Relaxed structures: InSe

In InSe, one Se atom in 14 (site 2 of 2) was replaced by Al, Zn or Ga. All runs used one cell of 28 atoms, in which the atoms and the lattice relaxed.

InSe (R3m), relaxed in vdW-DF3-opt2 (Quantum ESPRESSO):
{"group": "R3m", "cell": {"a": 4.044, "c": 25.192}, "sites": [["In", "3a", 0, 0, 0.0013], ["In", "3a", 0, 0, 0.8903], ["Se", "3a", 0, 0, 0.5058], ["Se", "3a", 0, 0, 0.7191]]}

Al substituting for Se (site 2 of 2) in InSe (R3m), 1 in 14, relaxed in r2SCAN+D3(BJ) (our DFT code):
{"group": "R3", "cell": {"a": 10.687, "c": 24.38}, "sites": [["Al", "3a", 0, 0, 0.8943], ["In", "3a", 0, 0, 0.3227], ["In", "3a", 0, 0, 0.4351], ["In", "9b", 0.0351, 0.8269, 0.9785], ["In", "9b", 0.0383, 0.8083, 0.0966], ["In", "9b", 0.1431, 0.4265, 0.4321], ["In", "9b", 0.145, 0.4292, 0.3186], ["Se", "3a", 0, 0, 0.1522], ["Se", "9b", 0.047, 0.8199, 0.8222], ["Se", "9b", 0.0482, 0.813, 0.6009], ["Se", "9b", 0.1426, 0.4217, 0.1489], ["Se", "9b", 0.1448, 0.429, 0.939]]}

Al substituting for Se (site 2 of 2) in InSe (R3m), 1 in 14, relaxed in rVV10 (our DFT code):
{"group": "R3", "cell": {"a": 10.922, "c": 24.629}, "sites": [["Al", "3a", 0, 0, 0.1097], ["In", "3a", 0, 0, 0.5641], ["In", "3a", 0, 0, 0.6778], ["In", "9b", 0.0502, 0.2381, 0.3495], ["In", "9b", 0.0508, 0.2417, 0.2348], ["In", "9b", 0.1426, 0.7067, 0.5682], ["In", "9b", 0.163, 0.703, 0.6878], ["Se", "3a", 0, 0, 0.8452], ["Se", "9b", 0.0491, 0.2374, 0.7293], ["Se", "9b", 0.0519, 0.243, 0.5157], ["Se", "9b", 0.1457, 0.716, 0.067], ["Se", "9b", 0.1539, 0.714, 0.8439]]}

Al substituting for Se (site 2 of 2) in InSe (R3m), 1 in 14, relaxed in r2SCAN+rVV10 (our DFT code):
{"group": "R3", "cell": {"a": 10.676, "c": 24.381}, "sites": [["Al", "3a", 0, 0, 0.323], ["In", "3a", 0, 0, 0.7512], ["In", "3a", 0, 0, 0.8637], ["In", "9b", 0.0352, 0.827, 0.4074], ["In", "9b", 0.0383, 0.8081, 0.5254], ["In", "9b", 0.1431, 0.4265, 0.8606], ["In", "9b", 0.145, 0.4292, 0.747], ["Se", "3a", 0, 0, 0.5809], ["Se", "9b", 0.047, 0.8197, 0.2508], ["Se", "9b", 0.0483, 0.8128, 0.0292], ["Se", "9b", 0.1424, 0.4217, 0.5777], ["Se", "9b", 0.1449, 0.4288, 0.3673]]}

Zn substituting for Se (site 2 of 2) in InSe (R3m), 1 in 14, spin-polarized, relaxed in r2SCAN+D3(BJ) (our DFT code):
{"group": "R3", "cell": {"a": 10.576, "c": 24.81}, "sites": [["In", "3a", 0, 0, 0.3209], ["In", "3a", 0, 0, 0.4323], ["In", "9b", 0.0349, 0.8365, 0.9836], ["In", "9b", 0.0408, 0.8106, 0.0987], ["In", "9b", 0.1433, 0.4261, 0.4303], ["In", "9b", 0.1469, 0.4257, 0.3185], ["Se", "3a", 0, 0, 0.1545], ["Se", "9b", 0.0478, 0.8182, 0.8189], ["Se", "9b", 0.0559, 0.8107, 0.6025], ["Se", "9b", 0.1426, 0.4257, 0.1487], ["Se", "9b", 0.1454, 0.4215, 0.9386], ["Zn", "3a", 0, 0, 0.8876]]}

Zn substituting for Se (site 2 of 2) in InSe (R3m), 1 in 14, spin-polarized, relaxed in rVV10 (our DFT code):
{"group": "R3", "cell": {"a": 10.833, "c": 24.943}, "sites": [["In", "3a", 0, 0, 0.281], ["In", "3a", 0, 0, 0.394], ["In", "9b", 0.0507, 0.2411, 0.9507], ["In", "9b", 0.0544, 0.2411, 0.0641], ["In", "9b", 0.1448, 0.7096, 0.2803], ["In", "9b", 0.168, 0.7033, 0.3973], ["Se", "3a", 0, 0, 0.5574], ["Se", "9b", 0.0477, 0.2393, 0.2303], ["Se", "9b", 0.0563, 0.2438, 0.4444], ["Se", "9b", 0.1439, 0.7222, 0.7804], ["Se", "9b", 0.1515, 0.7146, 0.5619], ["Zn", "3a", 0, 0, 0.8245]]}

Zn substituting for Se (site 2 of 2) in InSe (R3m), 1 in 14, spin-polarized, relaxed in r2SCAN+rVV10 (our DFT code):
{"group": "R3", "cell": {"a": 10.566, "c": 24.792}, "sites": [["In", "3a", 0, 0, 0.5675], ["In", "3a", 0, 0, 0.679], ["In", "9b", 0.0505, 0.2405, 0.2363], ["In", "9b", 0.0547, 0.2411, 0.3482], ["In", "9b", 0.1439, 0.7076, 0.568], ["In", "9b", 0.1699, 0.7016, 0.6831], ["Se", "3a", 0, 0, 0.8453], ["Se", "9b", 0.0502, 0.241, 0.5176], ["Se", "9b", 0.0574, 0.2451, 0.7283], ["Se", "9b", 0.1441, 0.7227, 0.0645], ["Se", "9b", 0.1514, 0.7145, 0.8475], ["Zn", "3a", 0, 0, 0.1123]]}

Ga substituting for Se (site 2 of 2) in InSe (R3m), 1 in 14, relaxed in r2SCAN+D3(BJ) (our DFT code):
{"group": "R3", "cell": {"a": 10.788, "c": 24.682}, "sites": [["Ga", "3a", 0, 0, 0.9483], ["In", "3a", 0, 0, 0.3211], ["In", "3a", 0, 0, 0.433], ["In", "9b", 0.0458, 0.8042, 0.0951], ["In", "9b", 0.0497, 0.7979, 0.9801], ["In", "9b", 0.1394, 0.4317, 0.3187], ["In", "9b", 0.143, 0.43, 0.4313], ["Se", "3a", 0, 0, 0.1425], ["Se", "9b", 0.0394, 0.8118, 0.6001], ["Se", "9b", 0.046, 0.8111, 0.8158], ["Se", "9b", 0.1412, 0.4261, 0.1471], ["Se", "9b", 0.143, 0.4378, 0.9352]]}

Ga substituting for Se (site 2 of 2) in InSe (R3m), 1 in 14, relaxed in rVV10 (our DFT code):
{"group": "R3", "cell": {"a": 11.036, "c": 24.464}, "sites": [["Ga", "3a", 0, 0, 0.0693], ["In", "3a", 0, 0, 0.5649], ["In", "3a", 0, 0, 0.6795], ["In", "9b", 0.043, 0.2353, 0.3488], ["In", "9b", 0.0474, 0.2374, 0.2333], ["In", "9b", 0.1372, 0.714, 0.6891], ["In", "9b", 0.1391, 0.7098, 0.5698], ["Se", "3a", 0, 0, 0.8518], ["Se", "9b", 0.0386, 0.2292, 0.733], ["Se", "9b", 0.0503, 0.2418, 0.517], ["Se", "9b", 0.1464, 0.7133, 0.8469], ["Se", "9b", 0.1466, 0.7078, 0.0686]]}

Ga substituting for Se (site 2 of 2) in InSe (R3m), 1 in 14, relaxed in vdW-DF3-opt2 (Quantum ESPRESSO):
{"group": "R3", "cell": {"a": 10.855, "c": 24.331}, "sites": [["Ga", "3a", 0, 0, 0.9315], ["In", "3a", 0, 0, 0.3212], ["In", "3a", 0, 0, 0.4348], ["In", "9b", 0.043, 0.8052, 0.0964], ["In", "9b", 0.0471, 0.8033, 0.9782], ["In", "9b", 0.1408, 0.4314, 0.3182], ["In", "9b", 0.1434, 0.4296, 0.4328], ["Se", "3a", 0, 0, 0.1475], ["Se", "9b", 0.041, 0.8132, 0.598], ["Se", "9b", 0.0465, 0.8131, 0.8196], ["Se", "9b", 0.1417, 0.4245, 0.1496], ["Se", "9b", 0.143, 0.4375, 0.9338]]}

Ga substituting for Se (site 2 of 2) in InSe (R3m), 1 in 14, relaxed in r2SCAN+rVV10 (our DFT code):
{"group": "R3", "cell": {"a": 10.777, "c": 24.624}, "sites": [["Ga", "3a", 0, 0, 0.767], ["In", "3a", 0, 0, 0.281], ["In", "3a", 0, 0, 0.3932], ["In", "9b", 0.0411, 0.235, 0.0624], ["In", "9b", 0.0463, 0.2366, 0.9495], ["In", "9b", 0.1312, 0.7163, 0.401], ["In", "9b", 0.1374, 0.7122, 0.2857], ["Se", "3a", 0, 0, 0.5713], ["Se", "9b", 0.0385, 0.2288, 0.4462], ["Se", "9b", 0.0486, 0.2408, 0.2335], ["Se", "9b", 0.1446, 0.7126, 0.5646], ["Se", "9b", 0.1453, 0.7061, 0.7813]]}
